Computed properties of Co3Ni4Cu (P2/m)

The starting structure is that of Ni (Fm-3m), with 3/8 of the Ni replaced by Co and 1/8 of the Ni replaced by Cu in one ordered arrangement.

Method
Structure relaxed by PBE in the program Quantum ESPRESSO. Also run on that structure: optB88-vdW (VASP). Relaxed separately: the machine-learned potential SevenNet-0.

Computing times, on virtual CPUs of a shared server
Method | k-points | One run
PBE (Quantum ESPRESSO) | 9×8×9 | 12 min on 16 CPUs
optB88-vdW (VASP) | 9×8×9 | not given
revTPSS (VASP) | 9×8×9 | not given
SevenNet-0 | n/a | under 1 s on 1 CPU
One run is the wall time to compute the 8-atom cell from scratch, at fixed geometry with those k-points, plus any analysis of its bands, orbitals and charges, which differs between methods.

The density of states is a broadened average over interpolated bands, and can be 20% or more from the value at the Fermi level itself. The spins were started parallel, and another order may lie lower.

Structure
The crystal is monoclinic (P2/m). Its primitive cell in JSON:
{"lattice_angstrom": [[4.3456, 0.0, 0.0067], [0.0, 4.9848, 0.0], [-1.4421, 0.0, 4.0633]], "species": ["Co", "Co", "Co", "Ni", "Ni", "Ni", "Ni", "Cu"], "fractional": [[0.5, 0.7532, 0.0], [0.5, 0.5, 0.5], [0.5, 0.2468, 0.0], [0.0, 0.0, 0.0], [0.5, 0.0, 0.5], [0.0, 0.751, 0.5], [0.0, 0.249, 0.5], [0.0, 0.5, 0.0]]}

Properties
Formation energy (eV/atom): PBE gives 0.052, SevenNet-0 gives 0.052
Spin moment per atom (μB): PBE gives 0.97, optB88-vdW gives 0.89
Volume per atom (Å³): PBE gives 11.01, SevenNet-0 gives 11.01
Bulk modulus (GPa): SevenNet-0 gives 188
Density of states at E_F (states/eV per atom): PBE gives 1.26, optB88-vdW gives 1.28

It has no band gap in PBE, and the states at the Fermi level are mainly Ni d and Co d.

Stability
At 0 K, SevenNet-0 finds no imaginary vibration in a supercell of 64 atoms. In PBE it is unstable against its elements.